Computed properties of SnGeSiN4 (Cc)

The starting structure is that of Si3N4 (I-43d), with 1/3 of the Si replaced by Ge and 1/3 of the Si replaced by Sn in one ordered arrangement.

How was it computed?
PBEsol: plane-wave DFT (VASP), gave the structure
HSE06@PBE: hybrid DFT (GPAW), at the PBEsol geometry
PET-OMAD-S: machine-learned potential, relaxed for itself

Computing times, on virtual CPUs of a shared Intel Xeon server
Method | k-points | One run
PBEsol (VASP) | 5×5×5 | not given
r2SCAN (VASP) | 5×5×5 | not given
HSE06@PBE (GPAW) | 3×3×3 | 3.5 min on 4 CPUs
PET-OMAD-S | n/a | under 1 s on 1 CPU
One run is the wall time to compute the 14-atom cell from scratch, at fixed geometry with those k-points, plus any analysis of its bands, orbitals and charges, which differs between methods.

Where are the atoms?
The crystal is monoclinic (Cc). Its primitive cell in extended XYZ format, in Å:
14
Lattice="3.4449 -4.9648 0.0068 3.4449 4.9648 0.0068 -3.4352 0 4.8628" pbc="T T T"
N 3.331 4.65 0.058
N 1.613 -4.65 2.489
N 1.989 -2.262 0.258
N 1.863 0.122 2.092
N 0.271 2.262 2.69
N 0.145 -0.122 4.523
N 4.905 -2.723 0.058
N 3.187 2.723 2.49
Si 0 -1.843 4.242
Si 1.718 1.843 1.811
Ge -0.882 1.194 3.71
Ge 0.836 -1.194 1.279
Sn 3.462 -0.729 3.002
Sn 5.18 0.729 0.571

What is known of its stability?
At 0 K, PBEsol finds no imaginary vibration at the zone centre.

What does the calculation predict?
Band gap (eV): PBEsol gives 1.55, HSE06@PBE gives 2.94
Formation energy (eV/atom): PBEsol gives −0.285, PET-OMAD-S gives −0.277
Volume per atom (Å³): PBEsol gives 11.90, PET-OMAD-S gives 11.93
Mean static permittivity: PBEsol gives 14.1

In PBEsol the gap is indirect; the valence edge is mainly N p. In GPAW, PBEsol gives a formation energy of −0.235 eV/atom.